Computed properties of Pb5Sn2Se2Te5 (R3m)

The starting structure is that of PbTe (Fm-3m), with 2/7 of the Te replaced by Se and 2/7 of the Pb replaced by Sn in one ordered arrangement.

We optimised the atoms and lattice with plane-wave r2SCAN in VASP, keeping the symmetry. We then ran the hybrid HSE06 (VASP) on the result. For comparison we relaxed it with PBEsol (VASP).

Computing times, on virtual CPUs of a shared AMD EPYC server
Method | k-points | One run
r2SCAN (VASP) | 7×7×7 | 5.3 min on 16 CPUs
PBEsol (VASP) | 7×7×7 | 3.7 min on 12 CPUs
HSE06 (VASP) | 4×4×4 | 78 min on 16 CPUs
One run is the wall time to compute the 14-atom cell from scratch, at fixed geometry with those k-points, plus any analysis of its bands, orbitals and charges, which differs between methods.

Spin-orbit coupling is left out of the properties listed below, though the crystal holds Pb and Te.

Property | Method and value
Band gap (eV) | r2SCAN gives 0.62, HSE06 gives 0.74, PBEsol gives 0.24
Formation energy (eV/atom) | r2SCAN gives −0.479, PBEsol gives −0.391
Volume per atom (Å³) | r2SCAN gives 32.55, PBEsol gives 31.27
Harmonic-mean hole mass (m_e) | r2SCAN gives 0.12

In r2SCAN the gap is nearly direct. AK13 in the program VASP disagrees on the band gap, giving 1.18 eV. The tight-binding model GFN1-xTB disagrees on the volume per atom, giving 27.50 Å³.

At 0 K, the machine-learned potential SevenNet-l3i5 finds no imaginary vibration in a supercell of 56 atoms.

data_Pb5Sn2Se2Te5
_symmetry_space_group_name_H-M 'R3m'
_symmetry_Int_Tables_number 160
_cell_length_a 4.516
_cell_length_b 4.516
_cell_length_c 77.408
_cell_angle_alpha 90
_cell_angle_beta 90
_cell_angle_gamma 120
loop_
_atom_site_label
_atom_site_fract_x
_atom_site_fract_y
_atom_site_fract_z
Se1 0 0 0.5708
Se2 0 0 0.4291
Sn1 0 0 0.6414
Sn2 0 0 0.2165
Te1 0 0 0.9985
Te2 0 0 0.2847
Te3 0 0 0.8598
Te4 0 0 0.1429
Te5 0 0 0.7153
Pb1 0 0 0.9259
Pb2 0 0 0.5009
Pb3 0 0 0.7841
Pb4 0 0 0.0735
Pb5 0 0 0.3567